Relaxed structures: ZnTiO3

The amount of Ag in ZnTiO3 was varied, by putting it in place of one Zn atom in cells of 70, 40 and 20 atoms. In each cell the atoms and the lattice relaxed.

ZnTiO3 (R3c), relaxed in OFR2 (VASP):
{"group": "R3c", "cell": {"a": 5.082, "c": 13.716}, "sites": [["O", "18b", 0.0105, 0.3774, 0.0493], ["Ti", "6a", 0, 0, 0.2795], ["Zn", "6a", 0, 0, 0.0006]]}

ZnTiO3 (R3c), relaxed in HISS (our DFT code):
{"group": "R3c", "cell": {"a": 5.057, "c": 13.633}, "sites": [["O", "18b", 0.0092, 0.3787, 0.049], ["Ti", "6a", 0, 0, 0.2798], ["Zn", "6a", 0, 0, 0.0012]]}

Ag substituting for Zn in ZnTiO3 (R3c), 7.14% Ag, spin-polarized, relaxed in r2SCAN (our DFT code):
{"group": "R3", "cell": {"a": 13.494, "c": 13.774}, "sites": [["Ag", "3a", 0, 0, 0.001], ["O", "9b", 0.0068, 0.3215, 0.7182], ["O", "9b", 0.0134, 0.6792, 0.5495], ["O", "9b", 0.031, 0.1344, 0.7157], ["O", "9b", 0.0343, 0.478, 0.5501], ["O", "9b", 0.0448, 0.4587, 0.8856], ["O", "9b", 0.0548, 0.1336, 0.3826], ["O", "9b", 0.0636, 0.4907, 0.2169], ["O", "9b", 0.064, 0.1747, 0.0536], ["O", "9b", 0.1271, 0.7514, 0.0478], ["O", "9b", 0.133, 0.1012, 0.8792], ["O", "9b", 0.1404, 0.0792, 0.2149], ["O", "9b", 0.1513, 0.7783, 0.3832], ["O", "9b", 0.1516, 0.7532, 0.7152], ["O", "9b", 0.1582, 0.1088, 0.5494], ["Ti", "3a", 0, 0, 0.2781], ["Ti", "3a", 0, 0, 0.7774], ["Ti", "9b", 0.0477, 0.8076, 0.9457], ["Ti", "9b", 0.048, 0.8104, 0.445], ["Ti", "9b", 0.142, 0.4257, 0.7806], ["Ti", "9b", 0.1436, 0.4298, 0.2793], ["Zn", "3a", 0, 0, 0.4987], ["Zn", "9b", 0.0474, 0.8092, 0.6656], ["Zn", "9b", 0.0497, 0.8113, 0.1675], ["Zn", "9b", 0.1411, 0.4278, 0.0005], ["Zn", "9b", 0.1422, 0.4271, 0.499]]}

Ag substituting for Zn in ZnTiO3 (R3c), 7.14% Ag, spin-polarized, relaxed in PBEsol (our DFT code):
{"group": "R3", "cell": {"a": 13.458, "c": 13.741}, "sites": [["Ag", "3a", 0, 0, 0.9998], ["O", "9b", 0.0009, 0.6539, 0.784], ["O", "9b", 0.0188, 0.3451, 0.9487], ["O", "9b", 0.0318, 0.899, 0.1212], ["O", "9b", 0.0396, 0.5548, 0.9504], ["O", "9b", 0.0421, 0.5819, 0.2857], ["O", "9b", 0.0494, 0.891, 0.4508], ["O", "9b", 0.0614, 0.9209, 0.7851], ["O", "9b", 0.0651, 0.5802, 0.6184], ["O", "9b", 0.1252, 0.3783, 0.448], ["O", "9b", 0.1335, 0.0549, 0.6176], ["O", "9b", 0.1344, 0.0309, 0.2847], ["O", "9b", 0.1448, 0.3676, 0.7833], ["O", "9b", 0.1575, 0.3971, 0.1167], ["O", "9b", 0.1742, 0.0639, 0.9465], ["Ti", "3a", 0, 0, 0.2223], ["Ti", "3a", 0, 0, 0.7214], ["Ti", "9b", 0.0471, 0.2369, 0.387], ["Ti", "9b", 0.0497, 0.2407, 0.8856], ["Ti", "9b", 0.1412, 0.7143, 0.7204], ["Ti", "9b", 0.1437, 0.7146, 0.2212], ["Zn", "3a", 0, 0, 0.5009], ["Zn", "9b", 0.0467, 0.2389, 0.6657], ["Zn", "9b", 0.0483, 0.2397, 0.1676], ["Zn", "9b", 0.1425, 0.714, 0.0009], ["Zn", "9b", 0.1444, 0.7163, 0.4987]]}

Ag substituting for Zn in ZnTiO3 (R3c), 12.5% Ag, spin-polarized, relaxed in r2SCAN (our DFT code):
{"group": "R3", "cell": {"a": 10.226, "c": 13.792}, "sites": [["Ag", "3a", 0, 0, 0], ["O", "9b", 0.0202, 0.8517, 0.7146], ["O", "9b", 0.0207, 0.3518, 0.7153], ["O", "9b", 0.022, 0.6701, 0.218], ["O", "9b", 0.0227, 0.1716, 0.2156], ["O", "9b", 0.1366, 0.6757, 0.7206], ["O", "9b", 0.1519, 0.4789, 0.2168], ["O", "9b", 0.1594, 0.1443, 0.3831], ["O", "9b", 0.1677, 0.0173, 0.879], ["Ti", "3a", 0, 0, 0.2781], ["Ti", "3a", 0, 0, 0.777], ["Ti", "9b", 0.0018, 0.5004, 0.2794], ["Ti", "9b", 0.1683, 0.3377, 0.1134], ["Zn", "3a", 0, 0, 0.4995], ["Zn", "9b", 0.0004, 0.5007, 0.0001], ["Zn", "9b", 0.1663, 0.8309, 0.8334]]}

Ag substituting for Zn in ZnTiO3 (R3c), 12.5% Ag, spin-polarized, relaxed in PBEsol (our DFT code):
{"group": "R3", "cell": {"a": 10.196, "c": 13.76}, "sites": [["Ag", "3a", 0, 0, 0.9991], ["O", "9b", 0.0204, 0.8518, 0.7143], ["O", "9b", 0.021, 0.3518, 0.7152], ["O", "9b", 0.0221, 0.6701, 0.2178], ["O", "9b", 0.0231, 0.1718, 0.2156], ["O", "9b", 0.1372, 0.6757, 0.7204], ["O", "9b", 0.1516, 0.4787, 0.2167], ["O", "9b", 0.1595, 0.1441, 0.383], ["O", "9b", 0.1675, 0.0172, 0.8786], ["Ti", "3a", 0, 0, 0.2788], ["Ti", "3a", 0, 0, 0.7772], ["Ti", "9b", 0.0014, 0.5002, 0.2799], ["Ti", "9b", 0.168, 0.3374, 0.1139], ["Zn", "3a", 0, 0, 0.4999], ["Zn", "9b", 0.0004, 0.5006, 0.0004], ["Zn", "9b", 0.1665, 0.8308, 0.8337]]}

Ag substituting for Zn in ZnTiO3 (R3c), 25% Ag, spin-polarized, relaxed in r2SCAN (our DFT code):
20
Lattice="-5.1387 0 0 -2.5693 -4.4502 0 2.5693 -1.4834 9.2324" pbc="T T T"
Ag -2.569 -4.45 0.02
O -5.62 -4.502 0.713
O -3.569 -2.616 0.713
O -1.089 -1.783 0.713
Ti -5.139 -2.967 1.619
Zn -2.569 -1.483 2.309
O -4.215 -4.262 3.026
O -1.584 -3.119 3.026
O -4.479 -1.519 3.026
Ti -2.569 -4.45 3.866
Zn 0 -2.967 4.638
O -0.989 -4.604 5.299
O -3.226 -3.004 5.299
O -0.924 -1.292 5.299
Ti -2.569 -1.483 6.145
Zn -2.569 -4.45 6.89
O -4.466 -4.45 7.548
O -1.621 -2.808 7.548
O 0.948 -1.643 7.548
Ti 0 -2.967 8.466

Ag substituting for Zn in ZnTiO3 (R3c), 25% Ag, spin-polarized, relaxed in PBEsol (our DFT code):
20
Lattice="-5.1217 0 0 -2.5609 -4.4355 0 2.5609 -1.4785 9.2123" pbc="T T T"
Ag 0 0 0.002
O -5.61 -4.487 0.709
O -3.553 -2.615 0.709
O -1.081 -1.769 0.709
Ti -5.122 -2.957 1.621
Zn -2.561 -1.479 2.31
O -4.203 -4.248 3.019
O -1.577 -3.107 3.019
O -4.463 -1.516 3.019
Ti -2.561 -4.436 3.862
Zn 0 -2.957 4.63
O -0.987 -4.589 5.285
O -3.214 -2.996 5.285
O -0.92 -1.286 5.285
Ti -2.561 -1.479 6.137
Zn -2.561 -4.436 6.878
O -4.453 -4.435 7.529
O -1.614 -2.797 7.529
O 0.945 -1.639 7.529
Ti 0 -2.957 8.463

Ag substituting for Zn in ZnTiO3 (R3c), 25% Ag, spin-polarized, relaxed in OFR2 (VASP):
20
Lattice="-5.1325 0 0 -2.5663 -4.4449 0 2.5663 -1.4816 9.2046" pbc="T T T"
Ag -2.566 -4.445 0.017
O -5.616 -4.497 0.701
O -3.563 -2.615 0.701
O -1.087 -1.778 0.701
Ti -5.133 -2.963 1.62
Zn -2.566 -1.482 2.316
O -4.212 -4.255 3.01
O -1.579 -3.115 3.01
O -4.475 -1.52 3.01
Ti -2.566 -4.445 3.86
Zn 0 -2.963 4.641
O -0.992 -4.6 5.276
O -3.219 -3.004 5.276
O -0.921 -1.286 5.276
Ti -2.566 -1.482 6.132
Zn -2.566 -4.445 6.895
O -4.467 -4.448 7.52
O -1.619 -2.798 7.52
O 0.953 -1.644 7.52
Ti 0 -2.963 8.455

Ag substituting for Zn in ZnTiO3 (R3c), 25% Ag, spin-polarized, relaxed in LDA (CP2K):
20
Lattice="-5.0843 0 0 -2.5421 -4.4031 0 2.5421 -1.4677 9.104" pbc="T T T"
Ag -2.542 -4.403 0.013
O -5.565 -4.458 0.694
O -3.525 -2.591 0.694
O -1.078 -1.758 0.694
Ti -5.084 -2.935 1.607
Zn -2.542 -1.468 2.3
O -4.177 -4.214 2.978
O -1.561 -3.082 2.978
O -4.431 -1.51 2.978
Ti -2.542 -4.403 3.822
Zn 0 -2.935 4.589
O -0.985 -4.554 5.216
O -3.19 -2.979 5.216
O -0.909 -1.273 5.216
Ti -2.542 -1.468 6.069
Zn -2.542 -4.403 6.814
O -4.424 -4.408 7.433
O -1.605 -2.771 7.433
O 0.945 -1.627 7.433
Ti 0 -2.935 8.37
